Relaxed structures: Mg4ZrTiO8

One point defect at a time was put into Mg4ZrTiO8: O vacancy (next to 3 Mg and 1 Ti); O interstitial. The perfect cell has 28 atoms. Its lattice was held, and the atoms relaxed.

A neutral O vacancy (next to 3 Mg and 1 Ti) in Mg4ZrTiO8 (C2/m), 28-atom cell, relaxed in PBEsol (VASP):
27
Lattice="0 -5.991 0 -3.0357 2.9955 -4.2831 6.1936 0 -8.5663" pbc="T T T"
Zr 3.154 0 -12.824
O 3.02 0 -10.787
Mg 1.603 -1.494 -10.69
Mg 1.603 1.494 -10.69
O 3.076 -2.995 -10.503
Mg 4.698 0 -9.725
Zr 0.064 -2.995 -8.553
Ti 3.137 -2.995 -8.563
O 1.649 -1.632 -8.588
O 1.649 1.632 -8.588
O 4.587 -4.352 -8.512
O 4.587 -1.639 -8.512
Mg 1.661 0 -7.447
O 3.169 -2.995 -6.599
O -0.115 -2.995 -6.506
O -0.019 0 -6.318
O 3.244 0 -6.314
Mg 1.532 -2.995 -5.432
Ti 0.021 0 -4.428
O 1.477 -4.635 -4.252
O 1.477 -1.356 -4.252
O -1.394 -1.338 -4.28
O -1.394 1.338 -4.28
Mg -1.48 -2.995 -3.123
Mg 1.515 -4.504 -2.159
Mg 1.515 -1.487 -2.159
O 0.154 -2.995 -2.032

A neutral O interstitial in Mg4ZrTiO8 (C2/m), 28-atom cell, relaxed in PBEsol (VASP):
29
Lattice="0 -5.991 0 -3.0357 2.9955 -4.2831 6.1936 0 -8.5663" pbc="T T T"
O 3.006 0 -10.863
O 3.063 -2.996 -10.609
Mg 4.639 0 -9.792
Ti 3.125 -2.995 -8.666
O 1.696 -1.619 -8.713
O 1.696 1.618 -8.713
O 4.597 -4.37 -8.609
Zr 0.086 -2.996 -8.597
O 4.597 -1.622 -8.609
Mg 1.613 0 -7.468
O 3.205 -2.996 -6.71
O 0.183 -3.752 -6.58
O 0.184 -2.238 -6.58
Mg 4.634 -4.499 -6.501
Mg 4.634 -1.492 -6.501
O -0.083 0 -6.3
O 3.223 0 -6.348
Mg 1.679 -2.996 -5.443
O -1.46 -1.361 -4.389
Ti 0.027 0 -4.414
O -1.46 1.361 -4.389
O 1.491 -4.643 -4.302
O 1.491 -1.348 -4.302
Mg -1.532 -2.996 -3.226
O 0.095 0 -2.391
Mg 1.39 -4.439 -2.229
Mg 1.39 -1.551 -2.229
O 0.053 -2.995 -2.107
Zr -0.016 -2.996 -0.028
